Orthorhombic GdPrReB2 from first principles

The starting structure is that of Pr2ReC2 (Pnma), with the Pr on one of its sites replaced by Gd, and C replaced by B.

Method
VASP relaxed the atoms and the lattice in PBE+U, with PBE PAW potentials (B, Pr_3, Gd, Re), a 520 eV cutoff, Gaussian smearing of 0.1 eV, U = 6 eV on Gd f and 4×5×3 k-points along the computed cell's own vectors. The spins are collinear and spin–orbit coupling is left out, so no moment has an orbital part. An atom's moment is the part within a sphere round it, so the atoms' moments needn't add up to the cell's. In a test, a search of spin orders like the one below ended with antiparallel spins for three in four known antiferromagnets, and with parallel ones for seven in eight ferromagnets.

Computing times, on virtual CPUs of a shared Intel Xeon server
Method | k-points | Work | Runs | Total CPU time
PBE+U (VASP) | 4×5×3 | 1 cell of 20 atoms, relaxed | 5 | 12 h
A total includes any relaxation, mostly from another method's geometry, and further runs for band edges, spin states, other properties or references, whose cells and meshes can differ.

The 4f electrons of Pr are frozen in the core, as in Pr³⁺, so no computed moment includes theirs. By Hund's rules the free ion has 3.2 μB, from spin and orbit together, and a crystal's field can lower that. The PBE+U formation energy is against the pure elements, each relaxed by the same method, and has no fitted corrections. In a test on known compounds, such values lay typically 0.05 eV per atom from measured enthalpies, and over 0.18 in one case of ten. It doesn't show whether the crystal is stable against other compounds.

Structure
The crystal is orthorhombic (Pnma). Its 20-atom cell in POSCAR format:
GdPrReB2
1.0
7.0597 0 0
0 5.3786 0
0 0 10.4178
B Pr Gd Re
8 4 4 4
Direct
0.1853 0.25 0.96
0.0338 0.25 0.2622
0.9662 0.75 0.7378
0.3147 0.75 0.46
0.5338 0.25 0.2378
0.6853 0.25 0.54
0.8147 0.75 0.04
0.4662 0.75 0.7622
0.0192 0.75 0.2856
0.4808 0.25 0.7856
0.9808 0.25 0.7144
0.5192 0.75 0.2144
0.1858 0.75 0.952
0.3142 0.25 0.452
0.6858 0.75 0.548
0.8142 0.25 0.048
0.7659 0.25 0.3559
0.2659 0.25 0.1441
0.7341 0.75 0.8559
0.2341 0.75 0.6441

Spin moments in μB, without the 4f electrons of Pr, in the same order of atoms:
PBE+U: 0.01 0.01 0.01 0.01 0.01 0.01 0.01 0.01 0.05 0.05 0.05 0.05 6.93 6.93 6.93 6.93 −0.05 −0.05 −0.05 −0.05

Results
Property | Method and value
Net spin moment of the 20-atom cell, without the 4f electrons of Pr | PBE+U gives 29.66 μB
Formation energy | PBE+U gives −0.062 eV/atom
Volume | PBE+U gives 19.78 Å³ per atom

In PBE+U the state given has parallel spins, and no gap or one of under 0.1 eV. Its spins started with sizes of 7 μB on Gd. The crystal was first relaxed from a start with parallel spins, and two other patterns of signs were then tried at that geometry. The first state is the one given. The nearest other had antiparallel spins that cancel, and lay 2 meV per atom of Gd above it. So small a difference leaves the true order open. The relaxation kept the symmetry of the atoms and their starting spins. Any distortions of under 0.02 Å were then averaged out.